Relaxed structures from a DFT study of Ag on Pb's site in PbZrO3 (Pbam)

They can include metastable forms and reference structures, such as a clean host or a free molecule. Learned potentials proposed many of the starting structures, and made any amorphous part.

A periodic cell (48 O, 16 Pb and 16 Zr atoms), relaxed in r2SCAN:
80
Lattice="-5.9157 0 8.2202 5.9157 0 8.2202 0 11.8259 0" pbc="T T T"
O 0.19 2.82 1.817
O -0.189 9.006 1.816
Zr 1.422 4.447 2.058
Zr -1.422 7.379 2.058
O 0 5.912 2.203
O 0 0.001 2.432
Pb 1.156 1.467 4.111
O -1.324 1.836 4.11
O 1.635 4.075 4.11
Pb -1.802 4.445 4.109
Pb 1.802 7.381 4.111
O -1.635 7.75 4.11
O 1.324 9.99 4.11
Pb -1.156 10.358 4.11
O 0 -0.001 5.788
O -2.957 5.912 5.787
O 2.959 5.912 5.787
O -2.958 0 6.018
O 2.958 0 6.018
O 0 5.914 6.017
Zr -1.536 1.466 6.163
Zr 4.38 1.466 6.162
Zr 1.422 4.447 6.162
Zr -1.422 7.379 6.162
Zr -4.38 10.359 6.162
Zr 1.535 10.359 6.162
O 0.189 2.82 6.404
O -2.769 3.092 6.404
O 3.146 3.092 6.404
O -3.148 8.732 6.405
O 2.768 8.732 6.405
O -0.19 9.006 6.404
O -1.177 1.145 8.221
O 4.739 1.145 8.221
Pb -4.706 1.537 8.22
Pb 1.21 1.537 8.22
Pb -1.748 4.376 8.218
Pb 4.167 4.376 8.219
O -4.135 4.769 8.22
O 1.781 4.769 8.22
O -1.781 7.056 8.221
O 4.135 7.056 8.221
Pb -4.167 7.45 8.222
Pb 1.748 7.45 8.222
Pb -1.21 10.289 8.221
Pb 4.706 10.289 8.221
O -4.739 10.681 8.22
O 1.177 10.681 8.22
O 0.19 2.82 10.037
O -2.768 3.094 10.036
O 3.148 3.094 10.036
O -3.146 8.734 10.037
O 2.769 8.734 10.037
O -0.189 9.006 10.036
Zr -1.535 1.467 10.278
Zr 4.38 1.467 10.278
Zr 1.422 4.447 10.278
Zr -1.422 7.379 10.278
Zr -4.38 10.36 10.278
Zr 1.535 10.36 10.278
O -2.958 0 10.422
O 2.958 0 10.422
O 0 5.912 10.423
O 0 0.001 10.652
O -2.959 5.914 10.653
O 2.957 5.914 10.653
Pb 1.156 1.467 12.331
O -1.324 1.836 12.33
O 1.634 4.075 12.33
Pb -1.802 4.445 12.329
Pb 1.802 7.381 12.331
O -1.635 7.75 12.33
O 1.324 9.99 12.33
Pb -1.156 10.358 12.33
O 0 -0.001 14.008
O 0 5.914 14.237
Zr 1.422 4.447 14.382
Zr -1.422 7.379 14.383
O 0.189 2.82 14.624
O -0.19 9.006 14.624

A periodic cell (1 Ag, 48 O, 15 Pb and 16 Zr atoms, charge -1), relaxed in r2SCAN:
80
Lattice="-5.9157 0 8.2202 5.9157 0 8.2202 0 11.8259 0" pbc="T T T"
O -0.159 8.979 1.764
O 0.204 2.784 1.867
Zr 1.414 4.401 2.022
Zr -1.414 7.374 2.052
O -0.003 5.892 2.176
O -0.043 11.787 2.461
Pb 1.137 1.49 4.083
O -1.333 1.841 4.121
O 1.63 4.081 4.1
Pb -1.82 4.419 4.107
Pb 1.814 7.364 4.078
O -1.619 7.743 4.103
O 1.328 9.976 4.101
Pb -1.182 10.406 4.13
O -2.968 5.918 5.785
O 2.951 5.922 5.792
O -0.009 11.815 5.797
O 2.963 0.002 5.952
O -0.009 5.902 6.033
O -2.944 11.818 5.966
Zr 1.552 10.372 6.14
Zr -1.545 1.469 6.165
Zr 4.411 1.471 6.185
Zr 1.428 4.449 6.151
Zr -1.426 7.375 6.16
Zr -4.389 10.387 6.174
O 0.198 2.818 6.404
O -2.744 3.116 6.39
O 3.156 3.108 6.362
O -3.149 8.745 6.395
O 2.791 8.744 6.419
O -0.174 8.992 6.418
O -1.179 1.144 8.216
O 4.534 1.151 8.215
Ag -4.73 1.465 8.214
Pb 1.223 1.535 8.216
Pb -1.738 4.385 8.214
Pb 4.165 4.359 8.217
O 1.795 4.743 8.217
O -4.119 4.813 8.218
O 4.13 7.022 8.217
O -1.781 7.056 8.219
Pb -4.179 7.439 8.22
Pb 1.755 7.463 8.219
Pb -1.176 10.283 8.218
Pb 4.714 10.3 8.219
O 1.204 10.693 8.217
O -4.723 10.764 8.218
O 0.202 2.813 10.031
O -2.742 3.125 10.046
O -3.145 8.75 10.039
O 2.795 8.751 10.012
O -0.171 8.989 10.016
O 3.16 3.115 10.075
Zr 4.408 1.471 10.245
Zr -1.548 1.47 10.266
Zr 1.424 4.449 10.282
Zr -1.427 7.378 10.277
Zr -4.389 10.386 10.262
Zr 1.55 10.37 10.294
O -0.016 5.897 10.404
O -2.955 0.001 10.474
O 2.957 0.006 10.479
O -2.974 5.924 10.645
O 2.947 5.925 10.644
O -0.011 11.817 10.638
O -1.332 1.845 12.309
O 1.629 4.082 12.335
Pb -1.819 4.426 12.319
O -1.62 7.744 12.333
O 1.329 9.977 12.335
Pb -1.181 10.405 12.309
Pb 1.135 1.49 12.353
Pb 1.815 7.363 12.364
O -0.042 11.786 13.973
O 0.005 5.894 14.256
Zr 1.418 4.399 14.414
Zr -1.412 7.369 14.383
O 0.201 2.787 14.57
O -0.164 8.981 14.668

A periodic cell (1 Ag, 48 O, 15 Pb and 16 Zr atoms, charge +1), relaxed in r2SCAN:
80
Lattice="-5.9157 0 8.2202 5.9157 0 8.2202 0 11.8259 0" pbc="T T T"
O -0.189 2.207 0.79
O -0.122 8.917 1.746
O -0.173 5.68 2.099
Zr -1.41 7.353 2.054
Zr -1.574 1.373 2.232
O -0.115 11.719 2.457
Pb -1.772 4.473 4.028
O -1.243 1.92 4.149
O 1.345 4.024 4.056
O -1.586 7.671 4.109
O 1.347 10.005 4.142
Pb 1.825 7.52 4.207
Pb -1.121 10.284 4.222
Pb 1.297 1.494 4.367
O 2.915 5.923 5.767
O -3.006 5.961 5.843
O -0.031 11.785 5.807
O -2.96 0.05 6.015
O 2.877 0.138 6.11
Zr 1.421 4.448 6.139
O -0.05 5.864 6.133
Zr -1.509 1.477 6.19
O 3.187 3.163 6.193
Zr -1.425 7.374 6.191
Zr -4.382 10.414 6.166
Zr 1.557 10.378 6.22
O 0.291 2.712 6.382
O 2.786 8.739 6.392
O -3.103 8.794 6.408
O -0.155 8.995 6.395
O -2.762 3.095 6.45
Ag -4.164 1.495 7.95
O -1.156 1.151 8.227
Pb -1.745 4.451 8.187
O 1.763 4.653 8.223
O -4.153 4.823 8.221
O -1.774 7.048 8.246
O 4.119 7.025 8.213
Pb -4.177 7.547 8.209
Pb -1.223 10.301 8.236
O -4.683 10.716 8.235
O 1.175 10.705 8.241
O 4.638 1.448 8.301
Pb 1.24 1.509 8.295
Pb 4.199 4.377 8.294
Pb 1.758 7.406 8.284
Pb 4.81 10.278 8.273
O -2.986 2.983 9.955
O 2.832 8.772 10.025
O -0.16 8.987 10.034
O 0.174 2.796 10.135
O -3.127 8.769 10.055
Zr -1.604 1.494 10.249
O 3.249 3.169 10.206
Zr 1.408 4.466 10.291
Zr -4.339 4.577 10.312
Zr -1.421 7.413 10.297
Zr 1.523 10.334 10.307
Zr -4.384 10.417 10.284
O 2.856 0.066 10.425
O -0.03 5.911 10.409
O -2.907 11.775 10.468
O -3.006 5.945 10.649
O 2.875 5.989 10.599
O -0.042 11.801 10.638
Pb 1.132 1.573 12.256
O -1.393 1.775 12.298
O 1.623 4.136 12.338
O -1.656 7.747 12.348
O 1.313 9.996 12.348
Pb -1.188 10.447 12.252
Pb 1.811 7.363 12.366
Pb -1.578 4.481 12.63
O -0.081 11.774 14.048
O -0.094 5.832 14.177
Zr -1.459 1.502 14.321
O 0.153 2.848 14.398
Zr 1.445 4.428 14.429
Zr -1.414 7.413 14.41
O -0.12 8.943 14.745

A periodic cell (1 Ag, 48 O, 15 Pb and 16 Zr atoms, charge +3), relaxed in r2SCAN:
80
Lattice="-5.9157 0 8.2202 5.9157 0 8.2202 0 11.8259 0" pbc="T T T"
O 0.188 2.71 1.533
O -0.062 8.979 1.545
Zr -1.385 7.34 2.05
O -0.003 5.876 2.194
O -0.065 11.776 2.418
Pb 1.762 7.186 4.05
O -1.412 1.842 4.083
O 1.673 4.189 4.083
O -1.605 7.82 4.063
O 1.376 9.971 4.122
Pb 1.281 1.44 4.284
Pb -1.73 4.38 4.346
Pb -1.17 10.333 4.275
O -0.022 0.011 5.766
O -2.958 5.97 5.822
O 2.777 0.201 5.864
O 2.824 6.16 5.937
O -0.058 5.838 5.968
O -2.909 11.794 5.96
Zr -4.366 10.403 6.108
Zr -1.545 1.471 6.183
Zr 1.474 4.425 6.157
Zr -1.395 7.381 6.159
Zr 1.573 10.402 6.207
O 0.231 2.795 6.261
O -2.681 3.195 6.283
O -0.132 9.045 6.338
O -3.104 8.79 6.407
O 3.18 3.096 6.465
O 3.172 9.187 6.704
O 4.473 0.474 8.22
O -1.193 1.233 8.209
Pb 1.273 1.531 8.216
Pb 4.277 4.337 8.186
Pb -1.657 4.478 8.221
O -4.061 4.787 8.214
O 1.731 4.784 8.217
O 4.192 7.015 8.223
O -1.665 7.065 8.207
Pb -4.136 7.404 8.176
Pb 4.652 10.079 8.218
Pb -1.209 10.247 8.231
O 1.156 10.829 8.215
O -4.76 10.926 8.211
Pb 1.834 7.259 8.263
Ag -5.023 1.029 8.781
O 3.182 9.223 9.71
O 3.206 3.134 9.966
O -3.016 8.827 9.987
O -0.025 8.918 9.993
O -2.677 3.207 10.141
Zr -1.558 1.454 10.237
O 0.251 2.767 10.166
Zr -4.471 4.39 10.213
O -3.097 0.109 10.333
Zr 1.463 4.439 10.292
Zr -1.38 7.377 10.293
Zr -4.351 10.294 10.341
Zr 1.525 10.37 10.261
Zr 4.292 1.433 10.353
O -0.109 5.772 10.41
O 2.772 6.221 10.478
O 2.701 0.227 10.552
O -3.011 5.978 10.581
O -0.111 11.763 10.642
Pb -1.724 4.317 12.137
Pb 1.181 1.472 12.194
O -1.409 1.824 12.341
O 1.657 4.173 12.348
O 1.351 9.947 12.309
Pb -1.215 10.38 12.297
O -1.577 7.741 12.363
Pb 1.748 7.266 12.467
O -0.088 11.719 13.922
O 0.053 5.92 14.287
Zr -1.468 1.42 14.375
Zr 1.407 4.323 14.448
Zr -1.372 7.336 14.387
O 0.131 2.766 14.767
O -0.081 8.995 14.916

A periodic cell (1 Ag, 48 O, 15 Pb and 16 Zr atoms, charge -3), relaxed in r2SCAN:
80
Lattice="-5.9157 0 8.2202 5.9157 0 8.2202 0 11.8259 0" pbc="T T T"
O -0.172 8.95 1.782
O 0.062 2.918 1.972
Zr 1.404 4.407 2.029
Zr -1.437 7.355 2.065
O 0.024 5.942 2.17
O -0.042 11.786 2.426
Pb 1.776 7.328 4.022
O 1.558 4.157 4.123
O -1.667 7.724 4.097
O 1.362 9.961 4.113
O -1.372 1.783 4.179
Pb -1.8 4.291 4.158
Pb -1.258 10.469 4.178
Pb 1.053 1.524 4.276
O -3.029 5.975 5.783
O -0.041 11.793 5.797
O 2.836 6.005 5.889
O -2.831 11.656 5.853
O 2.92 0.032 5.953
O -2.649 3.295 6.132
O -0.132 5.814 6.083
Zr -1.466 7.373 6.15
Zr 1.542 10.363 6.136
Zr 4.445 1.47 6.186
Zr 1.405 4.457 6.158
Zr -4.406 10.399 6.158
Zr -1.676 1.462 6.309
O 3.117 3.098 6.306
O 0.188 2.764 6.363
O -3.171 8.723 6.351
O -0.168 8.961 6.407
O 2.839 8.817 6.513
O -0.923 1.02 8.218
O 4.473 1.264 8.219
Pb 1.31 1.525 8.213
Ag -4.036 1.614 8.215
Pb 4.145 4.285 8.217
Pb -1.753 4.477 8.217
O 1.754 4.653 8.217
O -4.112 4.802 8.216
O 4.158 7.013 8.217
O -1.813 7.05 8.217
Pb 1.806 7.446 8.22
Pb -4.244 7.526 8.216
Pb 4.728 10.234 8.22
Pb -1.16 10.266 8.221
O -4.664 10.488 8.216
O 1.195 10.691 8.218
O 2.84 8.815 9.926
O -0.165 8.957 10.024
Zr -1.675 1.462 10.125
O 0.191 2.758 10.073
O 3.117 3.099 10.127
O -3.164 8.728 10.076
Zr 4.444 1.47 10.252
O -2.646 3.298 10.3
Zr 1.402 4.459 10.276
O -0.138 5.812 10.343
Zr -1.47 7.372 10.286
Zr -4.404 10.395 10.276
Zr 1.542 10.362 10.299
O 2.918 0.033 10.486
O 2.834 6.004 10.542
O -2.832 11.655 10.575
O -0.042 11.791 10.642
O -3.034 5.98 10.653
Pb 1.057 1.526 12.153
O -1.377 1.783 12.257
O 1.556 4.161 12.31
Pb -1.794 4.284 12.28
O -1.667 7.728 12.337
O 1.358 9.959 12.322
Pb -1.261 10.464 12.258
Pb 1.774 7.334 12.421
O -0.042 11.789 14.008
O 0.028 5.948 14.268
Zr 1.403 4.405 14.403
Zr -1.438 7.358 14.371
O 0.055 2.923 14.463
O -0.173 8.953 14.654

A periodic cell (1 Ag, 48 O, 15 Pb and 16 Zr atoms, charge -2, atomic moments summing to 0.6 μB), relaxed in r2SCAN:
80
Lattice="-5.9157 0 8.2202 5.9157 0 8.2202 0 11.8259 0" pbc="T T T"
O -0.172 8.968 1.784
O 0.133 2.858 1.953
Zr 1.405 4.412 2.025
Zr -1.432 7.366 2.06
O 0.021 5.932 2.168
O -0.035 11.786 2.452
O -1.349 1.809 4.149
O 1.608 4.12 4.111
Pb 1.8 7.347 4.053
O -1.642 7.739 4.104
O 1.336 9.964 4.114
Pb -1.214 10.434 4.141
Pb 1.094 1.523 4.166
Pb -1.817 4.347 4.176
O -2.993 5.947 5.779
O 2.902 5.956 5.838
O -0.027 11.812 5.801
O -2.876 11.721 5.898
O 2.954 0.008 5.964
O -0.073 5.853 6.06
Zr 1.548 10.374 6.14
Zr -1.612 1.461 6.215
Zr 4.434 1.471 6.196
O -2.682 3.22 6.247
Zr 1.423 4.451 6.154
Zr -1.444 7.378 6.153
Zr -4.396 10.391 6.161
O 0.203 2.786 6.36
O 3.133 3.091 6.361
O -3.159 8.727 6.374
O -0.171 8.976 6.429
O 2.809 8.781 6.47
O -1.077 1.131 8.217
O 4.546 1.194 8.22
Pb 1.256 1.54 8.214
Ag -4.399 1.576 8.224
Pb 4.15 4.328 8.218
Pb -1.734 4.464 8.212
O 1.771 4.707 8.218
O -4.103 4.795 8.218
O -1.795 7.037 8.218
O 4.147 7.016 8.218
Pb -4.212 7.498 8.213
Pb 1.778 7.466 8.22
Pb -1.172 10.277 8.218
Pb 4.73 10.276 8.219
O -4.689 10.589 8.217
O 1.188 10.71 8.217
O 2.811 8.785 9.965
O -0.166 8.972 10.002
O 0.208 2.781 10.078
O 3.138 3.095 10.079
O -3.154 8.731 10.059
Zr -1.613 1.461 10.218
Zr 4.433 1.469 10.239
O -2.676 3.225 10.183
Zr 1.423 4.453 10.28
Zr -1.446 7.38 10.282
Zr -4.395 10.387 10.273
Zr 1.547 10.374 10.295
O -0.083 5.845 10.373
O 2.948 0.014 10.473
O -2.879 11.722 10.537
O 2.896 5.963 10.598
O -0.03 11.811 10.638
O -2.997 5.95 10.657
Pb 1.095 1.526 12.261
O -1.352 1.808 12.286
O 1.609 4.123 12.323
Pb -1.814 4.349 12.256
O -1.642 7.739 12.332
O 1.335 9.964 12.321
Pb -1.219 10.434 12.296
Pb 1.796 7.346 12.39
O -0.033 11.787 13.981
O 0.027 5.939 14.269
Zr 1.404 4.412 14.411
Zr -1.432 7.365 14.376
O 0.127 2.864 14.487
O -0.172 8.969 14.652

A periodic cell (1 Ag, 48 O, 15 Pb and 16 Zr atoms, atomic moments summing to 0.9 μB), relaxed in r2SCAN:
80
Lattice="-5.9157 0 8.2202 5.9157 0 8.2202 0 11.8259 0" pbc="T T T"
O -0.16 8.995 1.755
O 0.139 2.858 2.019
Zr 1.424 4.389 2.031
Zr -1.4 7.357 2.055
O 0.059 5.947 2.184
O -0.06 11.785 2.474
Pb 1.798 7.324 4.034
O -1.43 1.786 4.144
O 1.673 4.116 4.12
Pb -1.788 4.331 4.147
O -1.61 7.762 4.105
O 1.281 9.992 4.113
Pb -1.167 10.387 4.066
Pb 1.108 1.54 4.155
O -3.038 6.002 5.804
O 2.884 6.008 5.838
O -0.161 11.737 5.846
O 2.802 0.127 6
O -0.075 5.832 6.045
Zr 4.348 1.441 6.122
O -3.225 0.217 6.224
Zr -1.579 1.469 6.202
Zr -4.462 4.426 6.2
Zr 1.434 4.455 6.166
Zr -1.426 7.367 6.154
Zr 1.514 10.351 6.152
O 0.246 2.756 6.312
O -2.648 3.232 6.34
O 3.218 3.153 6.358
O -3.048 8.856 6.458
O -0.106 8.923 6.472
O 2.879 8.851 6.481
Ag -4.858 1.115 7.683
O -1.179 1.233 8.24
O 4.743 1.212 8.19
Pb 1.228 1.498 8.232
Pb 4.194 4.349 8.222
Pb -1.706 4.429 8.237
O 1.793 4.711 8.222
O -4.096 4.78 8.228
O -1.766 7.037 8.226
O 4.155 7.01 8.222
Pb -4.165 7.436 8.248
Pb 1.779 7.451 8.188
Pb 4.653 10.226 8.216
Pb -1.207 10.255 8.182
O 1.178 10.739 8.21
O -4.737 10.826 8.236
O -3.135 8.782 10.043
O 2.831 8.793 9.962
O -0.169 9.007 10.019
O 0.231 2.786 10.114
O 3.167 3.106 10.069
O -2.713 3.165 10.11
Zr 4.445 1.475 10.25
Zr -1.56 1.487 10.265
Zr 1.45 4.436 10.279
Zr -1.407 7.375 10.281
Zr -4.395 10.409 10.279
Zr 1.55 10.371 10.259
O 2.924 0.05 10.373
O 0.001 5.896 10.42
O -2.937 11.823 10.515
O -2.969 5.96 10.649
O 2.937 5.954 10.64
O -0.035 11.814 10.646
Pb 1.163 1.502 12.243
Pb -1.238 10.41 12.196
O -1.318 1.869 12.326
O 1.647 4.081 12.346
Pb -1.8 4.413 12.296
Pb 1.814 7.293 12.296
O -1.594 7.738 12.341
O 1.39 10.009 12.32
O -0.174 11.685 13.959
O -0.054 5.817 14.26
Zr 1.471 10.3 14.342
Zr -1.41 7.35 14.375
O 0.312 2.698 14.61
O -0.067 8.899 14.761

A periodic cell (1 Ag, 48 O, 15 Pb and 16 Zr atoms, charge +2, atomic moments summing to 0.9 μB), relaxed in r2SCAN:
80
Lattice="-5.9157 0 8.2202 5.9157 0 8.2202 0 11.8259 0" pbc="T T T"
O 0.157 2.76 1.58
O -0.07 8.973 1.556
Zr 1.425 4.376 1.994
Zr -1.386 7.342 2.05
O 0.007 5.891 2.184
O -0.066 11.771 2.443
Pb 1.758 7.196 4.037
O -1.425 1.843 4.084
O 1.675 4.198 4.085
O -1.599 7.773 4.066
O 1.372 9.966 4.121
Pb -1.187 10.356 4.241
Pb 1.276 1.425 4.261
Pb -1.737 4.364 4.345
O -0.025 0.011 5.767
O 2.777 0.194 5.843
O -2.962 5.964 5.838
O 2.819 6.158 5.942
O -0.06 5.829 5.982
O -2.93 11.816 5.968
Zr -4.365 10.399 6.124
Zr -1.545 1.467 6.184
Zr 1.473 4.42 6.159
Zr -1.388 7.38 6.153
Zr 1.567 10.396 6.193
O 0.224 2.799 6.265
O -2.688 3.192 6.283
O -3.093 8.789 6.398
O -0.11 9.021 6.367
O 3.168 3.082 6.477
O 3.174 9.194 6.707
O 4.455 0.468 8.216
O -1.2 1.236 8.214
Pb 1.278 1.531 8.217
Pb 4.281 4.326 8.197
Pb -1.669 4.482 8.222
O -4.069 4.775 8.217
O 1.716 4.783 8.218
O 4.19 7.02 8.22
O -1.669 7.069 8.21
Pb -4.138 7.422 8.192
Pb 4.678 10.085 8.218
Pb -1.197 10.235 8.23
O 1.158 10.834 8.214
O -4.757 10.879 8.204
Pb 1.831 7.255 8.253
Ag -4.977 1.098 8.675
O 3.181 9.219 9.713
O 3.194 3.12 9.958
O -3.03 8.829 9.997
O -0.035 8.931 9.993
O -2.678 3.207 10.149
Zr -1.555 1.457 10.246
O 0.251 2.769 10.171
Zr 4.334 1.423 10.339
Zr 1.465 4.435 10.288
Zr -1.388 7.379 10.293
Zr -4.362 10.329 10.328
Zr 1.536 10.373 10.262
O -3.056 0.088 10.381
O -0.108 5.777 10.409
O 2.772 6.212 10.468
O 2.717 0.223 10.562
O -3.004 5.981 10.581
O -0.091 11.779 10.648
Pb -1.734 4.321 12.129
Pb 1.2 1.46 12.198
O -1.41 1.832 12.346
O 1.665 4.183 12.348
O 1.355 9.951 12.308
Pb -1.211 10.382 12.287
O -1.577 7.741 12.364
Pb 1.756 7.261 12.469
O -0.088 11.721 13.923
O 0.053 5.922 14.281
Zr -1.475 1.415 14.378
Zr 1.402 4.323 14.45
Zr -1.376 7.335 14.389
O 0.12 2.776 14.771
O -0.085 8.982 14.89

A periodic cell (1 Ag, 48 O, 15 Pb and 16 Zr atoms, charge -1), relaxed in r2SCAN:
80
Lattice="-5.9157 0 8.2202 5.9157 0 8.2202 0 11.8259 0" pbc="T T T"
O 0.069 2.925 1.684
O -0.216 9.035 1.858
Zr -1.491 1.469 2.08
Zr 1.424 4.422 2.062
Zr -1.409 7.386 2.055
O 0.044 5.942 2.231
O 0.054 0.06 2.444
Ag 1.157 1.589 4.109
O -1.581 1.835 4.109
O 1.65 3.933 4.106
Pb -1.824 4.476 4.099
Pb 1.794 7.419 4.11
O -1.642 7.74 4.108
O 1.329 9.962 4.106
Pb -1.113 10.421 4.107
O 0.054 0.061 5.774
O -2.912 5.859 5.794
O 2.991 5.858 5.755
O 0.051 5.95 5.983
Zr -1.493 1.471 6.135
Zr 1.426 4.422 6.149
Zr 1.531 10.392 6.138
O 3.075 11.712 6.056
O -2.888 11.768 6.086
Zr 4.368 1.452 6.154
Zr -1.409 7.387 6.16
Zr -4.366 10.366 6.17
O -3.188 8.681 6.363
O 2.72 8.69 6.365
O -0.217 9.036 6.362
O 0.065 2.929 6.522
O -2.837 3.033 6.485
O 3.088 3.029 6.474
O -1.169 1.086 8.236
O 4.743 1.082 8.203
Pb -4.714 1.55 8.189
Pb 1.204 1.55 8.238
Pb -1.74 4.337 8.191
Pb 4.176 4.341 8.24
O -4.161 4.809 8.226
O 1.752 4.809 8.206
O -1.785 7.094 8.218
O 4.133 7.096 8.216
Pb -4.18 7.445 8.231
Pb 1.737 7.445 8.204
Pb -1.231 10.339 8.225
Pb 4.685 10.341 8.21
O -4.743 10.638 8.222
O 1.172 10.643 8.21
O 0.148 2.854 10.011
O -2.819 3.035 9.966
O 3.09 3.043 9.957
O -3.194 8.695 10.07
O 2.737 8.688 10.067
O -0.215 9.035 10.086
Zr -1.547 1.452 10.282
Zr 1.421 4.458 10.261
Zr -1.431 7.39 10.273
Zr -4.386 10.393 10.294
Zr 1.55 10.363 10.265
O 0.018 5.942 10.431
O -2.846 11.718 10.376
O 3.022 11.772 10.354
O 0.07 0.045 10.635
O 2.994 5.869 10.644
O -2.931 5.864 10.676
Pb 1.189 1.456 12.323
O -1.329 1.819 12.328
O 1.637 4.063 12.326
Pb -1.801 4.477 12.316
Pb 1.824 7.424 12.338
O -1.638 7.759 12.327
O 1.362 10.007 12.327
Pb -1.132 10.336 12.33
O 0.073 0.046 14.018
O 0.03 5.951 14.225
Zr 1.42 4.455 14.388
Zr -1.43 7.386 14.38
O -0.222 9.041 14.562
O 0.139 2.86 14.651

A periodic cell (1 Ag, 48 O, 15 Pb and 16 Zr atoms, charge +1), relaxed in r2SCAN:
80
Lattice="-5.9157 0 8.2202 5.9157 0 8.2202 0 11.8259 0" pbc="T T T"
O -0.049 8.844 1.694
Zr -1.391 7.377 2.035
O 0.266 2.717 2.092
O -0.052 5.805 2.19
O -0.243 11.565 2.191
O -1.342 1.492 4.104
Ag 0.384 2.535 4.102
O 1.724 4.003 4.104
Pb -1.875 4.632 4.102
Pb 1.808 7.458 4.116
O -1.59 7.689 4.106
O 1.239 10.048 4.106
Pb -1.152 10.442 4.107
O 2.91 5.934 5.734
O -2.991 5.923 5.768
O -0.039 5.817 6.016
O -0.236 11.571 6.02
O 2.926 0.044 6.068
Zr 4.343 1.499 6.134
O 0.261 2.723 6.112
Zr 1.538 10.416 6.145
O -3.12 0.129 6.168
Zr -1.555 1.407 6.239
Zr 1.524 4.504 6.218
Zr -1.39 7.375 6.178
Zr -4.418 10.342 6.151
O -2.738 3.094 6.387
O 3.213 3.172 6.444
O -3.059 8.797 6.402
O 2.791 8.762 6.373
O -0.055 8.85 6.52
Pb -4.616 1.416 8.088
Pb -1.179 10.309 8.105
O -1.139 1.28 8.237
O 4.776 1.276 8.195
Pb -1.695 4.386 8.152
O -4.149 4.747 8.204
O 1.765 4.75 8.228
O -1.781 6.996 8.228
O 4.134 7 8.204
Pb -4.187 7.545 8.232
Pb 1.727 7.548 8.203
O -4.71 10.717 8.206
O 1.208 10.719 8.227
Pb 1.302 1.416 8.342
Pb 4.222 4.389 8.277
Pb 4.735 10.308 8.332
O 3.184 3.101 10.049
O -2.694 3.18 9.993
O -3.114 8.771 10.049
O 2.864 8.805 10.029
O -0.083 8.906 9.979
O 0.267 2.74 10.124
Zr 4.36 1.408 10.191
Zr -4.394 4.506 10.213
O 2.787 0.138 10.266
Zr -1.575 1.496 10.298
Zr 1.407 4.435 10.275
Zr -1.418 7.404 10.268
Zr 1.497 10.341 10.283
Zr -4.379 10.413 10.288
O -2.999 0.051 10.361
O -0.094 5.816 10.455
O -0.082 11.767 10.637
O -3.013 5.94 10.697
O 2.918 5.928 10.665
Pb 1.152 1.524 12.318
O -1.315 1.852 12.326
O 1.613 4.085 12.326
Pb -1.644 4.501 12.317
Pb 1.819 7.433 12.336
O -1.621 7.749 12.326
O 1.334 10.01 12.326
Pb -1.199 10.447 12.333
O -0.077 11.77 14.018
O -0.085 5.824 14.196
Zr 1.409 4.432 14.376
Zr -1.415 7.402 14.385
O 0.259 2.746 14.534
O -0.089 8.912 14.667

A periodic cell (1 Ag, 48 O, 15 Pb and 16 Zr atoms, charge -3), relaxed in r2SCAN:
80
Lattice="-5.9157 0 8.2202 5.9157 0 8.2202 0 11.8259 0" pbc="T T T"
O 0.067 2.915 1.682
Zr -1.412 7.406 2.039
O -0.135 8.948 1.987
Zr -1.467 1.48 2.087
Zr 1.402 4.419 2.062
O -0.001 5.92 2.187
O -0.014 11.788 2.27
Ag 1.896 1.242 4.107
O -1.54 1.765 4.102
O 1.617 4.198 4.1
Pb -1.837 4.475 4.095
Pb 1.746 7.464 4.085
O -1.693 7.745 4.099
O 1.398 9.978 4.101
Pb -1.085 10.332 4.122
O -2.931 5.867 5.744
O 2.997 5.875 5.832
O -0.013 11.791 5.924
Zr 4.279 1.443 6.015
O 0.001 5.926 6.021
Zr -1.471 1.477 6.117
Zr 1.4 4.423 6.137
Zr 1.548 10.42 6.149
Zr -1.414 7.405 6.16
O -0.154 8.968 6.205
Zr -4.392 10.378 6.168
O -2.883 11.757 6.154
O -3.197 8.687 6.344
O 2.691 8.657 6.358
O 3.249 11.496 6.392
O 0.062 2.919 6.524
O -2.86 3.026 6.461
O 3.103 3.072 6.457
Pb -4.785 1.566 8.086
O 4.709 1.143 8.161
Pb -1.749 4.291 8.209
Pb 4.171 4.296 8.207
O -4.183 4.831 8.206
O 1.737 4.828 8.214
O -1.781 7.133 8.204
O 4.133 7.121 8.217
Pb -4.198 7.483 8.247
Pb 1.724 7.472 8.175
O -4.738 10.52 8.206
Pb -1.331 10.515 8.203
O 1.166 10.528 8.213
Pb 4.582 10.524 8.227
O -1.207 1.135 8.263
Pb 1.127 1.561 8.333
O 0.076 2.928 9.946
O 3.061 3.033 9.968
O -2.819 3.065 9.954
O -2.673 11.495 10.043
O -3.224 8.65 10.074
O 2.722 8.691 10.071
Zr -1.446 7.399 10.245
O -0.26 9.077 10.194
Zr 1.531 10.381 10.249
Zr 1.402 4.461 10.254
Zr -4.378 10.417 10.27
O 3.026 11.767 10.256
Zr -1.641 1.442 10.408
O 0.026 5.977 10.438
O 0.1 0.115 10.586
O -2.916 5.873 10.587
O 2.981 5.87 10.679
Pb 1.265 1.452 12.32
O -0.967 1.987 12.322
O 1.615 4.056 12.322
Pb -1.827 4.553 12.331
Pb 1.812 7.43 12.32
O -1.712 7.747 12.32
O 1.374 10.076 12.318
Pb -1.127 10.213 12.308
O 0.108 0.121 14.062
O 0.018 5.975 14.199
Zr 1.399 4.466 14.389
Zr -1.451 7.408 14.395
O -0.257 9.074 14.45
O 0.077 2.929 14.695
